Crystal record: Cr12Ir3Rh (Fm-3)

This crystal was derived from Cr3Ir (Pm-3n) by replacing 25% of the Ir by Rh in an ordered pattern.

The geometry is from r2SCAN (VASP, 450 eV cutoff) under symmetry constraints. Values from PBEsol (VASP) and the machine-learned potential SevenNet-l3i5 follow a separate relaxation.

Computing times, on virtual CPUs of a shared Intel Xeon server
Method | k-points | One run
r2SCAN (VASP) | 6×6×6 | not given
r2SCAN (GPAW) | 6×6×6 | 19 min on 8 CPUs
PBEsol (VASP) | 6×6×6 | not given
revTPSS (VASP) | 6×6×6 | not given
SevenNet-l3i5 | n/a | 1 s on 1 CPU
PBEsol+DMFT (w2dynamics) | 8×8×8 | not given
One run is the wall time to compute the 16-atom cell from scratch, at fixed geometry with those k-points, plus any analysis of its bands, orbitals and charges, which differs between methods. DMFT's k-points and times are for primitive cells, which can have fewer atoms, and one run covers its bands and all the iterations of its loop.

The properties listed below are for a state with no moment on Cr. The density of states is a broadened average over interpolated bands, and can be 20% or more from the value at the Fermi level itself. A review of the runs doubts the formation energy from r2SCAN (VASP), as a missing or small moment may come from starting with too little spin, or none.

Property | Method and value
Formation energy (eV/atom) | r2SCAN gives 0.190, PBEsol gives −0.038, SevenNet-l3i5 gives −0.100
Volume per atom (Å³) | r2SCAN gives 12.17, PBEsol gives 12.06, SevenNet-l3i5 gives 12.54
Bulk modulus (GPa) | SevenNet-l3i5 gives 266
Density of states within 0.4 eV of E_F (states/eV per atom) | r2SCAN gives 1.33, PBEsol gives 1.37

It has no band gap in r2SCAN, and the states at the Fermi level are mainly Cr d. Dynamical mean-field theory (PBEsol+DMFT in w2dynamics; U = 4.5 eV and J = 0.7 eV on Cr d; U = 4.5 eV and J = 0.67 eV on Rh d) describes the paramagnet at 600 K. Such results depend on U and J. The paramagnet is a Fermi liquid. It has a mass enhancement of 1.5 and no large unscreened d moment.

At 0 K, SevenNet-l3i5 finds no imaginary vibration at the zone centre. In r2SCAN it is unstable against its elements.

The crystal is cubic (Fm-3). Its primitive cell in POSCAR format:
Cr12Ir3Rh
1.0
4.6004 0 4.6004
0 4.6004 4.6004
0 -4.6004 4.6004
Cr Rh Ir
12 1 3
Direct
0.2492 0.1251 0.1251
0.2492 0.6256 0.6256
0.7508 0.8749 0.8749
0.7508 0.3744 0.3744
0.5005 0.1251 0.3744
0.4995 0.6256 0.8749
0.4995 0.8749 0.6256
0.5005 0.3744 0.1251
0 0.6256 0.1251
0 0.1251 0.6256
0 0.3744 0.8749
0 0.8749 0.3744
0 0 0
0 0.5 0.5
0.5 0.25 0.75
0.5 0.75 0.25